Relaxed structures: VCo3

Films of VCo3 with (311) faces were cut to different thicknesses. Each has the bulk's composition, and bare surfaces. The in-plane lattice was held at the bulk's, and all atoms relaxed.

The (311) surface of VCo3 (Pm-3m), 4.2 Å film, spin-polarized, relaxed in PBEsol (doubtful):
16
Lattice="4.9015 0 0 -2.4508 8.1283 0 0 0 16.135" pbc="T T F"
Co 1.211 2.035 6.497
Co 3.69 2.035 6.497
V 0 5.789 6.971
Co 2.451 6.024 7.129
Co -1.182 7.942 7.117
Co 1.182 7.942 7.117
V 2.451 3.738 7.604
Co 0 3.718 7.652
V 0 1.434 8.531
Co 2.451 1.455 8.483
Co -1.182 5.358 9.018
Co 1.182 5.358 9.018
Co 2.451 7.276 9.006
V 0 7.512 9.164
Co 1.24 3.138 9.638
Co 3.662 3.138 9.638

The (311) surface of VCo3 (Pm-3m), 4.2 Å film, spin-polarized, relaxed in r2SCAN (doubtful):
16
Lattice="4.9159 0 0 -2.458 8.1521 0 0 0 16.135" pbc="T T F"
V 0 5.758 6.449
Co 1.203 1.775 6.597
Co 3.713 1.775 6.597
Co 2.458 6.071 6.636
V 2.458 3.755 7.356
Co 0 3.661 7.477
Co -1.183 7.796 7.488
Co 1.183 7.796 7.488
Co -1.183 5.544 8.647
Co 1.183 5.544 8.647
Co 2.458 1.527 8.658
V 0 1.433 8.779
Co 1.255 3.413 9.538
Co 3.661 3.413 9.538
Co 2.458 7.269 9.499
V 0 7.581 9.686

The (311) surface of VCo3 (Pm-3m), 5.2 Å film, spin-polarized, relaxed in PBEsol (doubtful):
20
Lattice="4.9015 0 0 -2.4508 8.1283 0 0 0 17.18" pbc="T T F"
Co 1.215 1.819 6.569
Co 3.686 1.819 6.569
V 0 5.865 6.589
Co 2.451 5.95 6.604
Co 0 3.715 7.477
Co -1.21 7.752 7.507
Co 1.21 7.752 7.507
V 2.451 3.661 7.584
V 0 1.478 8.59
Co 2.451 1.478 8.59
Co -1.225 5.542 8.59
Co 1.225 5.542 8.59
V 0 7.423 9.596
Co 1.241 3.332 9.673
Co 3.661 3.332 9.673
Co 2.451 7.369 9.703
Co 1.215 1.137 10.611
Co 3.686 1.137 10.611
Co 0 5.134 10.576
V 2.451 5.219 10.591

The (311) surface of VCo3 (Pm-3m), 5.2 Å film, spin-polarized, relaxed in r2SCAN (doubtful):
20
Lattice="4.9159 0 0 -2.458 8.1521 0 0 0 17.18" pbc="T T F"
V 0 5.805 6.423
Co 1.213 1.768 6.513
Co 3.702 1.768 6.513
Co 2.458 6.026 6.564
V 2.458 3.694 7.425
Co 0 3.687 7.518
Co -1.203 7.765 7.513
Co 1.203 7.765 7.513
V 0 1.482 8.59
Co 2.458 1.482 8.59
Co -1.229 5.558 8.59
Co 1.229 5.558 8.59
Co 1.255 3.351 9.667
Co 3.661 3.351 9.667
Co 2.458 7.43 9.662
V 0 7.422 9.755
Co 0 5.09 10.616
Co 1.213 1.196 10.667
Co 3.702 1.196 10.667
V 2.458 5.311 10.757

The (311) surface of VCo3 (Pm-3m), 6.3 Å film, spin-polarized, relaxed in PBEsol (doubtful):
24
Lattice="4.9015 0 0 -2.4508 8.1283 0 0 0 18.2251" pbc="T T F"
Co 1.209 1.802 6.587
Co 3.693 1.802 6.587
V 0 5.787 6.632
Co 2.451 5.983 6.605
V 2.451 3.717 7.441
Co 0 3.685 7.501
Co -1.203 7.764 7.477
Co 1.203 7.764 7.477
Co 2.451 1.496 8.609
Co -1.224 5.522 8.592
Co 1.224 5.522 8.592
V 0 1.45 8.658
Co 1.224 3.346 9.633
Co 3.678 3.346 9.633
V 0 7.417 9.567
Co 2.451 7.371 9.616
Co 1.203 1.103 10.748
Co 3.699 1.103 10.748
Co 0 5.182 10.724
V 2.451 5.15 10.784
Co 2.451 2.884 11.62
V 0 3.081 11.593
Co -1.209 7.066 11.638
Co 1.209 7.066 11.638

The (311) surface of VCo3 (Pm-3m), 6.3 Å film, spin-polarized, relaxed in r2SCAN (doubtful):
24
Lattice="4.9159 0 0 -2.458 8.1521 0 0 0 18.2251" pbc="T T F"
V 0 5.705 6.434
Co 1.207 1.767 6.517
Co 3.709 1.767 6.517
Co 2.458 6.047 6.575
V 2.458 3.726 7.374
Co -1.179 7.769 7.42
Co 1.179 7.769 7.42
Co 0 3.652 7.517
V 0 1.412 8.631
Co 2.458 1.509 8.589
Co -1.224 5.533 8.591
Co 1.224 5.533 8.591
Co 1.224 3.36 9.634
Co 3.692 3.36 9.634
Co 2.458 7.384 9.636
V 0 7.481 9.594
Co 0 5.242 10.708
Co 1.179 1.124 10.805
Co 3.736 1.124 10.805
V 2.458 5.167 10.851
Co 2.458 2.846 11.65
Co -1.207 7.126 11.708
Co 1.207 7.126 11.708
V 0 3.188 11.791
